Relaxed structures: Ga2AlN3

In Ga2AlN3, every Ga atom was replaced by B, Sc or In. Each began in the structure of Ga2AlN3, and the atoms and the lattice relaxed within its symmetry.

B2AlN3 (Cm), relaxed in PBEsol (VASP):
{"group": "Cm", "cell": {"a": 10.156, "b": 2.733, "c": 6.629, "beta": 105.7}, "sites": [["Al", "2a", 0.272, 0, 0.0451], ["Al", "2a", 0.4476, 0.5, 0.3923], ["B", "2a", 0.0543, 0.5, 0.1143], ["B", "2a", 0.1169, 0.5, 0.723], ["B", "2a", 0.2178, 0, 0.4607], ["B", "2a", 0.3875, 0.5, 0.7724], ["N", "2a", 0.1089, 0, 0.5903], ["N", "2a", 0.1444, 0, 0.1977], ["N", "2a", 0.2628, 0.5, 0.8692], ["N", "2a", 0.3086, 0.5, 0.5233], ["N", "2a", 0.4399, 0, 0.2176], ["N", "2a", 0.4894, 0, 0.8442]]}

In2AlN3 (Cm), held on the lattice of Ga2AlN3, relaxed in PBEsol (VASP):
{"group": "Cm", "cell": {"a": 11.62, "b": 3.158, "c": 7.494, "beta": 105.09}, "sites": [["Al", "2a", 0.281, 0, 0.0595], ["Al", "2a", 0.4416, 0.5, 0.3799], ["In", "2a", 0.0525, 0.5, 0.1259], ["In", "2a", 0.1138, 0.5, 0.7196], ["In", "2a", 0.2276, 0, 0.4347], ["In", "2a", 0.3845, 0.5, 0.7811], ["N", "2a", 0.0854, 0, 0.5422], ["N", "2a", 0.1603, 0, 0.161], ["N", "2a", 0.2655, 0.5, 0.9352], ["N", "2a", 0.3335, 0.5, 0.5076], ["N", "2a", 0.4163, 0, 0.2497], ["N", "2a", 0.4879, 0, 0.8536]]}
